Relaxed structures: Hf2ZrV2Se10

The amount of P in Hf2ZrV2Se10 was varied, by putting it in place of one Se atom (next to 2 Hf and 1 V) in cells of 30 and 15 atoms. In each cell the atoms and the lattice relaxed.

Hf2ZrV2Se10 (C2/m), spin-polarized, relaxed in HSE06+D3(BJ):
{"group": "C2/m", "cell": {"a": 13.321, "b": 3.606, "c": 13.636, "beta": 92.41}, "sites": [["Hf", "4i", 0.1948, 0.5, 0.1045], ["Se", "4i", 0.0252, 0.5, 0.1907], ["Se", "4i", 0.0751, 0, 0.623], ["Se", "4i", 0.1254, 0, 0.9772], ["Se", "4i", 0.173, 0.5, 0.4141], ["Se", "4i", 0.2312, 0.5, 0.7741], ["V", "4i", 0.0969, 0, 0.3051], ["Zr", "2d", 0, 0.5, 0.5]]}

P substituting for Se (next to 2 Hf and 1 V) in Hf2ZrV2Se10 (C2/m), 5% P, spin-polarized, relaxed in r2SCAN+D3(BJ):
30
Lattice="-6.8232 1.8092 0.0515 0.0109 7.2773 0.005 0.3011 3.6294 -13.9133" pbc="T T T"
Se -1.444 7.248 -13.662
Se -1.452 10.902 -13.62
Hf -3.837 10.911 -12.489
Hf -3.916 7.257 -12.405
Se -6.146 7.269 -11.151
Se -6.192 10.898 -11.23
Se -2.965 5.428 -10.79
Se -2.959 9.096 -10.783
V -5.254 9.247 -9.656
V -5.277 5.299 -9.621
Se -0.712 3.609 -8.656
Se -0.725 7.306 -8.645
Se -4.352 7.255 -8.24
Se -4.283 3.632 -8.101
Zr -6.602 7.292 -6.92
Zr 0.131 1.798 -6.85
Se -2.201 5.475 -5.76
Se -2.176 9.086 -5.664
Se -5.764 5.485 -5.16
Se -5.733 9.056 -5.179
V -1.283 3.739 -4.243
V -1.426 7.127 -4.052
Se -3.565 3.641 -3.096
P -3.431 7.245 -3.113
Se -0.394 1.791 -2.746
Se -0.307 5.487 -2.633
Hf -2.642 1.811 -1.457
Hf -2.657 5.434 -1.408
Se -5.058 1.815 -0.263
Se -5.054 5.459 -0.263

P substituting for Se (next to 2 Hf and 1 V) in Hf2ZrV2Se10 (C2/m), 5% P, spin-polarized, relaxed in rVV10:
30
Lattice="-6.9034 1.8432 0.0654 -0.0053 7.3523 0.0096 0.3212 3.6575 -14.0566" pbc="T T T"
Se -1.432 7.331 -13.786
Se -1.466 11.015 -13.712
Hf -3.891 11.014 -12.607
Hf -3.98 7.33 -12.513
Se -6.238 7.341 -11.264
Se -6.299 10.998 -11.337
Se -2.992 5.485 -10.885
Se -2.991 9.181 -10.869
V -5.343 5.31 -9.741
V -5.319 9.345 -9.741
Se -0.719 3.642 -8.764
Se -0.762 7.349 -8.73
Se -4.353 7.314 -8.285
Se -4.301 3.678 -8.177
Zr -6.619 7.366 -7.019
Zr -6.747 10.99 -6.871
Se -2.204 5.537 -5.778
Se -2.243 9.186 -5.761
Se -5.855 5.526 -5.169
Se -5.794 9.171 -5.222
V -1.349 3.749 -4.42
V -1.395 7.364 -3.958
Se -3.612 3.686 -3.129
P -3.466 7.356 -3.137
Se -0.348 1.821 -2.686
Se -0.332 5.525 -2.695
Hf -2.694 1.848 -1.435
Hf -2.689 5.505 -1.418
Se -5.149 1.83 -0.274
Se -5.138 5.523 -0.272

P substituting for Se (next to 2 Hf and 1 V) in Hf2ZrV2Se10 (C2/m), 5% P, spin-polarized, relaxed in HSE06+D3(BJ):
30
Lattice="-6.6027 1.8038 0.1134 0.0089 7.2496 -0.0004 0.4223 3.6254 -13.5425" pbc="T T T"
Se -1.207 7.239 -13.25
Se -1.241 10.87 -13.2
Hf -3.669 7.241 -12.072
Hf -3.65 10.877 -12.098
Se -5.923 7.248 -10.86
Se -5.92 10.867 -10.849
Se -2.741 5.439 -10.436
Se -2.737 9.053 -10.432
V -5.059 5.421 -9.301
V -5.033 9.074 -9.331
Se -0.651 3.613 -8.434
Se -0.644 7.271 -8.439
Se -4.059 3.624 -7.9
Se -4.058 7.24 -7.906
Zr -6.344 7.268 -6.59
Zr -6.358 3.601 -6.522
Se -2.122 5.478 -5.627
Se -2.099 9.031 -5.584
Se -5.421 5.462 -4.943
Se -5.414 9.025 -4.941
V -1.191 3.666 -4.097
V -1.348 7.159 -3.953
P -3.344 7.228 -3.084
Se -3.461 3.621 -3.008
Se -0.281 1.763 -2.632
Se -0.223 5.506 -2.565
Hf -2.54 1.803 -1.381
Hf -2.542 5.425 -1.361
Se -4.954 1.805 -0.262
Se -4.947 5.444 -0.27

P substituting for Se (next to 2 Hf and 1 V) in Hf2ZrV2Se10 (C2/m), 10% P, spin-polarized, relaxed in r2SCAN+D3(BJ):
15
Lattice="0 -3.607 0 -6.8251 1.8035 0.0881 0.3738 0 -13.8615" pbc="T T T"
Se -1.385 0 -13.6
Hf -3.832 0 -12.379
Se -6.123 0 -11.147
Se -2.88 -1.803 -10.755
V -5.203 -1.803 -9.58
Se -0.672 0 -8.594
Se -4.237 0 -8.093
Zr -6.556 0 -6.793
Se -2.153 -1.803 -5.684
Se -5.73 -1.803 -5.054
V -1.463 0 -4.073
P -3.456 0 -3.121
Se -0.357 -1.803 -2.673
Hf -2.68 -1.803 -1.422
Se -5.069 -1.803 -0.289

P substituting for Se (next to 2 Hf and 1 V) in Hf2ZrV2Se10 (C2/m), 10% P, spin-polarized, relaxed in rVV10:
15
Lattice="0 -3.6511 0 -6.8847 1.8255 0.1028 0.405 0 -13.9956" pbc="T T T"
Se -1.349 0 -13.708
Hf -3.846 0 -12.492
Se -6.173 0 -11.253
Se -2.88 -1.826 -10.838
V -5.268 -1.826 -9.647
Se -0.663 0 -8.691
Se -4.252 0 -8.186
Zr -6.596 0 -6.807
Se -2.173 -1.826 -5.763
Se -5.708 -1.826 -5.099
V -1.485 0 -4.09
P -3.493 0 -3.146
Se -0.332 -1.826 -2.695
Hf -2.695 -1.826 -1.429
Se -5.126 -1.826 -0.3

P substituting for Se (next to 2 Hf and 1 V) in Hf2ZrV2Se10 (C2/m), 10% P, spin-polarized, relaxed in HSE06+D3(BJ):
15
Lattice="0 -3.5582 0 -6.6132 1.7791 0.131 0.4536 0 -13.5297" pbc="T T T"
Se -1.185 0 -13.245
Hf -3.652 0 -12.043
Se -5.924 0 -10.863
Se -2.655 -1.779 -10.457
V -4.967 -1.779 -9.314
Se -0.682 0 -8.382
Se -3.997 0 -7.793
Zr -6.309 0 -6.612
Se -2.11 -1.779 -5.538
Se -5.481 -1.779 -4.844
V -1.371 0 -3.971
P -3.375 0 -3.089
Se -0.256 -1.779 -2.596
Hf -2.579 -1.779 -1.364
Se -4.961 -1.779 -0.314
